Relaxed structures: In2Ga4AlP7

One point defect at a time was put into In2Ga4AlP7: P vacancy (site 4 of 7); Ga vacancy (site 1 of 4). The perfect cell has 28 atoms. Its lattice was held, and the atoms relaxed.

A neutral P vacancy (site 4 of 7) in In2Ga4AlP7 (Imm2), 28-atom cell, spin-polarized, relaxed in PBEsol (VASP):
27
Lattice="-3.9329 3.9302 0 -3.9329 -3.9302 0 1.9664 1.9651 19.5343" pbc="T T T"
Ga -3.939 -0.067 0.044
Ga -3.932 3.861 0.048
P -5.901 -0.11 1.416
P -1.97 -0.09 1.41
Ga -5.902 1.865 2.747
Ga -1.968 1.844 2.798
P -3.903 -2.125 4.157
P -3.967 1.806 4.156
Al -3.891 -0.171 5.519
Al -3.98 3.759 5.52
P -1.969 0.104 6.832
In -1.97 2.683 7.598
In -1.969 -1.827 8.465
P -3.679 2.053 9.577
P -0.26 2.053 9.577
In -3.895 0.065 11.175
In -0.043 0.065 11.174
P -1.969 0.006 12.812
P -1.97 3.986 12.757
Ga -1.969 1.999 14.111
Ga -1.969 -1.963 14.151
P -3.927 1.952 15.499
P -0.011 1.954 15.499
Ga -3.931 -0.024 16.859
Ga -3.938 3.907 16.855
P -1.966 -0.059 18.226
P -1.971 3.876 18.221

A neutral Ga vacancy (site 1 of 4) in In2Ga4AlP7 (Imm2), 28-atom cell, relaxed in PBEsol (VASP):
27
Lattice="-3.9329 3.9302 0 -3.9329 -3.9302 0 1.9664 1.9651 19.5343" pbc="T T T"
Ga -3.933 0 0.007
P -5.969 0 1.175
P -1.897 0 1.175
Ga -1.966 -1.965 2.508
Ga -1.966 1.965 2.508
P -3.933 -1.955 3.895
P -3.933 1.955 3.895
Al 0 0 5.244
Al -3.933 0 5.254
P -5.902 0 6.601
P -1.964 0 6.601
In -1.966 -1.965 8.193
In -1.966 1.965 8.193
P -3.933 1.965 9.773
P 0 1.966 9.773
In -3.933 0 11.351
In 0 0 11.35
P -1.966 -0.003 12.942
P -1.967 3.933 12.942
Ga -1.966 -1.965 14.296
Ga -1.966 1.965 14.283
P -3.922 1.965 15.635
P -0.011 1.965 15.635
Ga -3.933 0 17.018
Ga 0 0 17.018
P -1.966 -0.058 18.342
P -1.966 3.989 18.342
